Relaxed structures: Ga3AlN4

The amount of C in Ga3AlN4 was varied, by putting it in place of one N atom (site 1 of 4) in cells of 32, 16 and 8 atoms. In each cell the atoms and the lattice relaxed.

Ga3AlN4 (Pm), relaxed in r2SCAN+D3(BJ) (GPAW):
{"group": "Pm", "cell": {"a": 5.158, "b": 3.179, "c": 5.505, "beta": 90.05}, "sites": [["Al", "1b", 0.0021, 0.5, 0.6675], ["Ga", "1a", 0.0021, 0, 0.1659], ["Ga", "1a", 0.5005, 0, 0.8308], ["Ga", "1b", 0.5008, 0.5, 0.3356], ["N", "1a", 0.1173, 0, 0.8239], ["N", "1a", 0.6216, 0, 0.1659], ["N", "1b", 0.12, 0.5, 0.3429], ["N", "1b", 0.6358, 0.5, 0.6675]]}

C substituting for N (site 1 of 4) in Ga3AlN4 (Pm), 6.25% C, spin-polarized, relaxed in PBE (VASP):
32
Lattice="-5.2062 0 -5.54 5.2249 0 -5.5575 5.2156 -6.4043 -0.0088" pbc="T T T"
N 3.259 -3.201 -10.183
Ga 0.041 0 -10.169
Ga 2.62 -4.809 -9.254
N 0.644 -1.621 -9.218
Ga 2.621 -1.607 -9.231
N 3.302 -4.791 -7.408
Al 5.22 -4.774 -7.424
N -1.914 -1.614 -7.399
Al 0.004 -1.631 -7.416
N 3.345 -1.61 -7.404
N 0.632 -3.214 -6.517
Ga 2.618 -3.191 -6.49
N 5.847 -3.191 -6.526
Ga -2.574 0 -6.474
C 0.643 0 -6.489
Ga 2.615 0 -6.498
Ga 0.011 -3.186 -4.635
N 3.249 -3.203 -4.635
Ga 5.226 -3.219 -4.644
N -1.991 0 -4.599
Ga -0.003 0 -4.633
N 3.277 0 -4.624
N 0.634 -4.783 -3.669
Ga 2.611 -4.797 -3.683
Ga 2.611 -1.595 -3.705
N 5.855 -4.799 -3.649
N 0.639 -1.606 -3.64
N 3.336 -4.794 -1.855
Al 5.24 -4.813 -1.849
Al 0.025 -1.591 -1.841
N 0.635 0 -0.962
Ga 2.608 -3.213 -0.941

C substituting for N (site 1 of 4) in Ga3AlN4 (Pm), 12.5% C, spin-polarized, relaxed in PBE (VASP):
16
Lattice="-5.243 3.2144 0.0085 5.243 3.2144 -0.0085 0.0091 3.2144 -5.5487" pbc="T T T"
Ga 0.029 3.214 -4.623
N -2.004 6.429 -4.606
Ga -0.021 6.429 -4.635
N 3.297 6.429 -4.621
Ga -2.622 4.811 -3.686
N 0.642 4.829 -3.658
Ga 2.621 4.832 -3.695
N 0.642 8.029 -3.658
Al 0 1.578 -1.858
N -1.909 4.822 -1.852
N 3.334 4.821 -1.86
Al 0 4.851 -1.858
N 0.637 6.429 -0.967
Ga -2.604 3.214 -0.935
C 0.65 3.214 -0.945
Ga 2.622 3.214 -0.94

C substituting for N (site 1 of 4) in Ga3AlN4 (Pm), 25% C, relaxed in PBE (VASP):
8
Lattice="0 -3.1534 0 -5.3199 0 -0.0141 -0.0151 0 -5.6665" pbc="T T T"
N -2.01 0 -4.714
Ga -0.021 0 -4.722
Ga -2.69 -1.577 -3.77
N -4.681 -1.577 -3.739
Al -0.062 -1.577 -1.976
N -1.949 -1.577 -1.928
C -4.63 0 -0.927
Ga -2.637 0 -0.94

C substituting for N (site 1 of 4) in Ga3AlN4 (Pm), 25% C, relaxed in r2SCAN+D3(BJ) (GPAW):
8
Lattice="0 -3.1295 0 -5.2918 0 -0.0135 -0.0144 0 -5.6497" pbc="T T T"
N -2.001 0 -4.703
Ga -0.023 0 -4.703
Ga -2.68 -1.565 -3.754
N -4.658 -1.565 -3.717
Al -0.065 -1.565 -1.977
N -1.93 -1.565 -1.926
C -4.61 0 -0.931
Ga -2.614 0 -0.935
